Relaxed structures: La6Al2NO

In La6Al2NO, every Al atom was replaced by Ga or In. Each began in the structure of La6Al2NO, and the atoms and the lattice relaxed within its symmetry.

La6Al2NO (Fm-3m), relaxed in LDA (Quantum ESPRESSO):
{"group": "Fm-3m", "cell": {"a": 9.917}, "sites": [["Al", "8c", 0.25, 0.25, 0.25], ["La", "24e", 0, 0, 0.2515], ["N", "4b", 0, 0, 0.5], ["O", "4a", 0, 0, 0]]}

La6Ga2NO (Fm-3m), relaxed in LDA (Quantum ESPRESSO):
{"group": "Fm-3m", "cell": {"a": 9.855}, "sites": [["Ga", "8c", 0.25, 0.25, 0.25], ["La", "24e", 0, 0, 0.2514], ["N", "4b", 0, 0, 0.5], ["O", "4a", 0, 0, 0]]}

La6In2NO (Fm-3m), relaxed in LDA (Quantum ESPRESSO):
{"group": "Fm-3m", "cell": {"a": 9.982}, "sites": [["In", "8c", 0.25, 0.25, 0.25], ["La", "24e", 0, 0, 0.2516], ["N", "4b", 0, 0, 0.5], ["O", "4a", 0, 0, 0]]}

La6In2NO (Fm-3m), held on the lattice of La6Al2NO, relaxed in PBEsol (VASP):
{"group": "Fm-3m", "cell": {"a": 9.991}, "sites": [["In", "8c", 0.25, 0.25, 0.25], ["La", "24e", 0, 0, 0.2517], ["N", "4b", 0, 0, 0.5], ["O", "4a", 0, 0, 0]]}

La6In2NO (Fm-3m), held on the lattice of La6Al2NO, relaxed in LDA (Quantum ESPRESSO):
{"group": "Fm-3m", "cell": {"a": 9.918}, "sites": [["In", "8c", 0.25, 0.25, 0.25], ["La", "24e", 0, 0, 0.2515], ["N", "4b", 0, 0, 0.5], ["O", "4a", 0, 0, 0]]}

La6In2NO (Fm-3m), held on the lattice of La6Al2NO, relaxed in r2SCAN (VASP):
{"group": "Fm-3m", "cell": {"a": 10.126}, "sites": [["In", "8c", 0.25, 0.25, 0.25], ["La", "24e", 0, 0, 0.252], ["N", "4b", 0, 0, 0.5], ["O", "4a", 0, 0, 0]]}
